Relaxed structures: MgCdTe2

The amount of In in MgCdTe2 was varied, by putting it in place of one Cd atom in cells of 32 and 16 atoms. In each cell the atoms and the lattice relaxed.

In substituting for Cd in MgCdTe2 (P-4m2), 12.5% In, spin-polarized, relaxed in PBEsol (VASP):
{"group": "I-42m", "cell": {"a": 13.015, "c": 12.925}, "sites": [["Cd", "2b", 0, 0, 0.5], ["Cd", "4c", 0, 0.5, 0], ["Cd", "8i", 0.2477, 0.2477, 0.4996], ["In", "2a", 0, 0, 0], ["Mg", "16j", 0, 0.2519, 0.748], ["Te", "8i", 0.124, 0.124, 0.6276], ["Te", "8i", 0.1306, 0.1306, 0.1321], ["Te", "16j", 0.1242, 0.3745, 0.8739]]}

In substituting for Cd in MgCdTe2 (P-4m2), 25% In, relaxed in PBEsol (VASP):
{"group": "I-4m2", "cell": {"a": 9.241, "c": 12.958}, "sites": [["Cd", "2b", 0, 0, 0.5], ["Cd", "4f", 0, 0.5, 0.502], ["In", "2a", 0, 0, 0], ["Mg", "8h", 0.2496, 0.2504, 0.75], ["Te", "8i", 0, 0.2495, 0.6271], ["Te", "8i", 0, 0.2587, 0.1307]]}
